Relaxed structures: Ag

Biaxial strain was applied to pure Ag in the (0001) plane. Positive strain is tensile. The atoms and the rest of the lattice relaxed, so that the only stress is the imposed one.

Ag (P63/mmc), -1.5% biaxial strain in the (0001) plane, relaxed in PBE:
{"group": "P6_3/mmc", "cell": {"a": 2.889, "c": 4.865}, "sites": [["Ag", "2c", "1/3", "2/3", 0.25]]}

Ag (P63/mmc), -0.75% biaxial strain in the (0001) plane, relaxed in PBE:
{"group": "P6_3/mmc", "cell": {"a": 2.911, "c": 4.835}, "sites": [["Ag", "2c", "1/3", "2/3", 0.25]]}

Ag (P63/mmc), +0.75% biaxial strain in the (0001) plane, relaxed in PBE:
{"group": "P6_3/mmc", "cell": {"a": 2.955, "c": 4.775}, "sites": [["Ag", "2c", "1/3", "2/3", 0.25]]}

Ag (P63/mmc), +1.5% biaxial strain in the (0001) plane, relaxed in PBE:
{"group": "P6_3/mmc", "cell": {"a": 2.977, "c": 4.747}, "sites": [["Ag", "2c", "1/3", "2/3", 0.25]]}

Ag (P63/mmc), +1.5% biaxial strain in the (0001) plane, other dimensions held, relaxed in PBE:
{"group": "P6_3/mmc", "cell": {"a": 2.977, "c": 4.804}, "sites": [["Ag", "2c", "1/3", "2/3", 0.25]]}
